Trigonal WZrSeTe3 from first principles

WZrSeTe3 was built from WMoSeTe3 (P3m1; itself made from MoTe2 by substitution) by replacing Mo by Zr.

We optimised the atoms and lattice with plane-wave rev-vdW-DF2 in VASP, keeping the symmetry.

Computing times, on virtual CPUs of a shared server
Method | k-points | One run
rev-vdW-DF2 (VASP) | 12×12×3 | 2.8 min on 2 CPUs
MS2 (VASP) | 12×12×3 | 13 min on 1 CPU
One run is the wall time to compute the 6-atom cell from scratch, at fixed geometry with those k-points, plus any analysis of its bands, orbitals and charges, which differs between methods.

The density of states is a broadened average over interpolated bands, and can be 20% or more from the value at the Fermi level itself.

Property | rev-vdW-DF2
Formation energy (eV/atom) | −0.506
Volume per atom (Å³) | 26.52
Density of states at E_F (states/eV per atom) | 0.34

It has no band gap in rev-vdW-DF2, and the states at the Fermi level are mainly Zr d and Te p.

The crystal is trigonal, P3m1 (No. 156), with a = 3.657 Å, c = 13.740 Å. Its sites are Se 1c (2/3, 1/3, 0.3822); Zr 1b (1/3, 2/3, 0.2635); Te 1b (1/3, 2/3, 0.6163), 1c (2/3, 1/3, 0.1176), 1b (1/3, 2/3, 0.8748); W 1c (2/3, 1/3, 0.7456).